Relaxed structures: SbB3N4

In SbB3N4 at 3 GPa, every Sb atom was replaced by Sc or In. Each began in the structure of SbB3N4, and the atoms and the lattice relaxed at 3 GPa within its symmetry.

ScB3N4 (Imm2), at 3 GPa, relaxed in rVV10:
{"group": "Imm2", "cell": {"a": 2.65, "b": 9.097, "c": 6.248}, "sites": [["B", "2a", 0, 0, 0.5509], ["B", "4d", 0, 0.3118, 0.176], ["N", "2a", 0, 0, 0.331], ["N", "2b", 0, 0.5, 0.1857], ["N", "4d", 0, 0.2474, 0.651], ["Sc", "2b", 0, 0.5, 0.6118]]}

InB3N4 (Imm2), at 3 GPa, relaxed in rVV10:
{"group": "Imm2", "cell": {"a": 2.678, "b": 11.889, "c": 5.722}, "sites": [["B", "2a", 0, 0, 0.6074], ["B", "4d", 0, 0.2583, 0.1372], ["In", "2b", 0, 0.5, 0.5978], ["N", "2a", 0, 0, 0.363], ["N", "2b", 0, 0.5, 0.2311], ["N", "4d", 0, 0.252, 0.6298]]}
